Relaxed structures from a DFT study of Zr on Ti's site in TiO2 (I41/amd)

They can include metastable forms and reference structures, such as a clean host or a free molecule. Learned potentials proposed many of the starting structures, and made any amorphous part.

A periodic cell (O48Ti23Zr, charge +1, net moment 1 μB), relaxed in DD-RSH-CAM:
72
Lattice="0 0 9.58 -7.5551 7.5551 0 -9.4438 -1.8888 4.79" pbc="T T T"
Ti -3.832 2.843 1.225
Ti -7.544 6.56 1.206
O -9.441 6.63 1.62
O -5.69 2.837 1.654
O -7.551 6.65 3.145
O -7.591 2.79 3.178
O -3.823 2.835 3.22
O -11.335 6.641 3.166
Ti -9.461 3.044 3.51
Ti -5.654 -0.943 3.606
Ti -5.681 2.817 3.632
Ti -9.448 6.697 3.57
O -9.444 0.945 3.743
O -5.68 0.936 4.048
O -1.905 0.976 4.037
O -13.217 4.722 4.025
O -5.705 4.717 4.026
O -9.435 4.812 3.964
O -9.433 -1.013 5.443
O -9.458 2.898 5.444
O -5.652 -0.948 5.571
O -13.246 2.835 5.571
O -5.651 2.825 5.578
O -9.459 6.623 5.557
Zr -9.445 0.941 6.035
Ti -5.61 0.931 6.02
Ti -1.878 0.96 5.999
Ti -13.22 4.72 5.992
Ti -5.663 4.717 5.991
Ti -9.452 4.77 5.994
O -3.752 0.943 6.442
O -15.11 4.717 6.418
O -11.332 4.734 6.416
O -7.557 4.708 6.41
O -7.471 0.94 6.487
O -11.418 0.956 6.485
O -9.448 4.673 7.935
O -5.622 0.934 8.009
O -1.854 0.982 7.965
O -13.221 4.717 7.958
O -5.665 4.684 7.956
O -9.443 0.939 8.06
Ti -7.519 0.91 8.436
Ti -11.382 0.98 8.434
Ti -3.77 0.961 8.418
Ti -7.553 4.637 8.359
Ti -15.104 4.701 8.386
Ti -11.341 4.744 8.385
O -7.518 -0.957 8.827
O -11.359 2.846 8.827
O -7.529 2.802 8.83
O -3.756 2.841 8.837
O -7.559 6.52 8.752
O -11.285 6.615 8.815
O -7.544 4.708 10.347
O -7.561 0.93 10.386
O -3.801 0.95 10.367
O -11.337 0.957 10.384
O -15.09 4.704 10.353
O -11.361 4.739 10.351
Ti -7.527 -0.97 10.778
Ti -7.561 2.816 10.79
Ti -11.356 2.857 10.776
Ti -11.332 6.615 10.781
O -9.434 -1.037 11.161
O -5.664 -0.949 11.218
O -13.222 2.845 11.219
O -9.452 2.932 11.162
O -7.561 -0.941 12.752
O -11.328 2.823 12.75
Ti -9.431 -1.155 13.09
Ti -13.237 2.833 13.186

A periodic cell (O48Ti23Zr, charge +1, net moment 1 μB), relaxed in HSE06:
72
Lattice="0 0 9.58 -7.5551 7.5551 0 -9.4438 -1.8888 4.79" pbc="T T T"
Ti -3.825 2.842 1.191
Ti -7.541 6.553 1.164
O -5.679 2.848 1.619
O -9.435 6.594 1.597
O -7.545 6.615 3.145
O -7.586 2.848 3.156
O -3.864 2.82 3.231
O -11.325 6.66 3.169
Ti -9.481 2.88 3.546
Ti -5.643 -0.95 3.592
Ti -5.753 2.836 3.616
Ti -9.423 6.626 3.553
O -9.436 0.942 3.903
O -5.709 0.94 4.03
O -1.821 0.982 3.992
O -13.215 4.721 4.004
O -5.694 4.722 4.008
O -9.447 4.766 3.954
O -9.441 -1.027 5.5
O -9.457 2.92 5.504
O -9.451 6.636 5.538
O -5.664 -0.945 5.569
O -13.234 2.834 5.569
O -5.688 2.829 5.577
Zr -9.443 0.948 5.941
Ti -5.618 0.932 5.98
Ti -1.869 0.953 5.974
Ti -13.22 4.721 5.981
Ti -5.672 4.719 5.982
Ti -9.457 4.779 5.959
O -3.765 0.936 6.41
O -15.106 4.711 6.395
O -11.338 4.749 6.396
O -7.563 4.749 6.388
O -7.488 0.934 6.522
O -11.399 0.96 6.522
O -1.856 0.915 7.943
O -9.452 4.706 7.936
O -5.578 0.95 8.024
O -13.22 4.716 7.96
O -5.672 4.66 7.959
O -9.443 0.945 8.236
Ti -7.575 4.715 8.347
Ti -3.692 0.945 8.407
Ti -15.112 4.706 8.37
Ti -11.331 4.74 8.37
Ti -7.352 0.93 8.466
Ti -11.534 0.963 8.465
O -7.541 6.567 8.745
O -7.572 -0.941 8.791
O -11.308 2.83 8.793
O -7.615 2.796 8.785
O -3.722 2.837 8.82
O -11.294 6.61 8.799
O -15.104 4.721 10.349
O -11.348 4.723 10.348
O -7.552 4.695 10.331
O -7.46 0.934 10.407
O -3.765 0.948 10.367
O -11.435 0.954 10.405
Ti -7.531 -0.974 10.778
Ti -7.573 2.82 10.766
Ti -11.357 2.857 10.78
Ti -11.328 6.609 10.773
O -5.649 -0.965 11.194
O -9.43 -0.932 11.159
O -9.459 2.836 11.163
O -13.241 2.866 11.194
O -7.54 -0.982 12.738
O -11.344 2.855 12.739
Ti -9.408 -0.977 13.121
Ti -13.245 2.84 13.171

A periodic cell (O48Ti23Zr, charge +1, net moment 1 μB), relaxed in DD-RSH-CAM:
72
Lattice="0 0 9.58 -7.5551 7.5551 0 -9.4438 -1.8888 4.79" pbc="T T T"
Ti -3.829 2.844 1.188
Ti -7.544 6.559 1.168
O -5.682 2.847 1.627
O -9.44 6.599 1.608
O -7.581 2.849 3.145
O -7.545 6.627 3.137
O -3.867 2.826 3.219
O -11.326 6.65 3.157
Ti -9.475 2.89 3.532
Ti -5.644 -0.951 3.593
Ti -5.749 2.839 3.616
Ti -9.425 6.626 3.554
O -9.439 0.943 3.908
O -5.706 0.941 4.04
O -1.849 0.98 4.006
O -13.216 4.72 4.016
O -5.696 4.723 4.018
O -9.447 4.769 3.963
O -9.439 -1.024 5.485
O -9.458 2.915 5.485
O -9.445 6.632 5.532
O -5.663 -0.944 5.561
O -13.232 2.835 5.56
O -5.686 2.831 5.566
Zr -9.446 0.943 5.943
Ti -5.617 0.933 5.978
Ti -1.873 0.95 5.972
Ti -13.222 4.722 5.982
Ti -5.672 4.724 5.982
Ti -9.456 4.776 5.958
O -3.766 0.936 6.418
O -15.108 4.708 6.406
O -11.338 4.745 6.405
O -7.562 4.741 6.398
O -7.49 0.936 6.537
O -11.401 0.957 6.537
O -1.857 0.919 7.935
O -13.219 4.717 7.95
O -9.449 4.697 7.924
O -5.668 4.673 7.948
O -5.571 0.945 8.011
O -9.442 0.944 8.242
Ti -7.57 4.71 8.347
Ti -3.691 0.94 8.408
Ti -15.112 4.709 8.371
Ti -11.329 4.735 8.37
Ti -7.333 0.931 8.471
Ti -11.548 0.958 8.47
O -7.557 -0.939 8.804
O -11.324 2.825 8.803
O -7.588 2.795 8.797
O -3.727 2.836 8.83
O -11.294 6.607 8.807
O -7.544 6.56 8.756
O -15.103 4.723 10.34
O -11.347 4.723 10.338
O -7.557 4.703 10.323
O -7.465 0.936 10.399
O -3.765 0.948 10.357
O -11.429 0.954 10.397
Ti -7.533 -0.971 10.778
Ti -7.572 2.828 10.761
Ti -11.356 2.858 10.776
Ti -11.33 6.608 10.771
O -5.652 -0.963 11.205
O -9.432 -0.937 11.168
O -9.459 2.837 11.166
O -13.239 2.86 11.204
O -7.54 -0.978 12.73
O -11.342 2.856 12.729
Ti -9.41 -0.991 13.116
Ti -13.241 2.84 13.171
